Relaxed structures: RbTe

In RbTe, every Rb atom was replaced by Na or K. Each began in the structure of RbTe, and the atoms and the lattice relaxed within its symmetry.

RbTe (Pbam), relaxed in PBEsol+D4+SOC (our DFT code):
{"group": "Pbam", "cell": {"a": 5.626, "b": 10.796, "c": 4.809}, "sites": [["Rb", "4g", 0.172, 0.1334, 0], ["Te", "4h", 0.1471, 0.3925, 0.5]]}

RbTe (Pbam), relaxed in SG4 (VASP):
{"group": "Pbam", "cell": {"a": 5.736, "b": 10.928, "c": 4.862}, "sites": [["Rb", "4g", 0.1746, 0.1336, 0], ["Te", "4h", 0.144, 0.3945, 0.5]]}

RbTe (Pbam), relaxed in r2SCAN+D3(BJ) (our DFT code):
{"group": "Pbam", "cell": {"a": 5.789, "b": 11.056, "c": 4.846}, "sites": [["Rb", "4g", 0.1682, 0.1345, 0], ["Te", "4h", 0.1428, 0.3963, 0.5]]}

NaTe (Pbam), unstable to distortion according to a learned potential, relaxed in r2SCAN (our DFT code):
{"group": "Pbam", "cell": {"a": 4.824, "b": 10.822, "c": 4.43}, "sites": [["Na", "4g", 0.1722, 0.1326, 0], ["Te", "4h", 0.1534, 0.385, 0.5]]}

NaTe (Pbam), unstable to distortion according to a learned potential, relaxed in PBEsol+D4+SOC (our DFT code):
{"group": "Pbam", "cell": {"a": 4.742, "b": 10.43, "c": 4.376}, "sites": [["Na", "4g", 0.1837, 0.1312, 0], ["Te", "4h", 0.1687, 0.3815, 0.5]]}

KTe (Pbam), relaxed in PBEsol+D4+SOC (our DFT code):
{"group": "Pbam", "cell": {"a": 5.37, "b": 10.503, "c": 4.678}, "sites": [["K", "4g", 0.1779, 0.1312, 0], ["Te", "4h", 0.1546, 0.3878, 0.5]]}

KTe (Pbam), relaxed in SG4 (VASP):
{"group": "Pbam", "cell": {"a": 5.453, "b": 10.596, "c": 4.738}, "sites": [["K", "4g", 0.1791, 0.1315, 0], ["Te", "4h", 0.1511, 0.3893, 0.5]]}

KTe (Pbam), relaxed in r2SCAN+D3(BJ) (our DFT code):
{"group": "Pbam", "cell": {"a": 5.523, "b": 10.7, "c": 4.695}, "sites": [["K", "4g", 0.1733, 0.1323, 0], ["Te", "4h", 0.1495, 0.3916, 0.5]]}

KTe (Pbam), held on the lattice of RbTe, relaxed in r2SCAN (our DFT code):
{"group": "Pbam", "cell": {"a": 5.888, "b": 11.196, "c": 4.888}, "sites": [["K", "4g", 0.1913, 0.131, 0], ["Te", "4h", 0.1429, 0.3971, 0.5]]}

KTe (Pbam), held on the lattice of RbTe, relaxed in PBEsol+D4+SOC (our DFT code):
{"group": "Pbam", "cell": {"a": 5.628, "b": 10.796, "c": 4.809}, "sites": [["K", "4g", 0.1859, 0.1314, 0], ["Te", "4h", 0.1487, 0.3914, 0.5]]}

KTe (Pbam), held on the lattice of RbTe, relaxed in SG4 (VASP):
{"group": "Pbam", "cell": {"a": 5.736, "b": 10.928, "c": 4.862}, "sites": [["K", "4g", 0.1902, 0.1311, 0], ["Te", "4h", 0.145, 0.3936, 0.5]]}
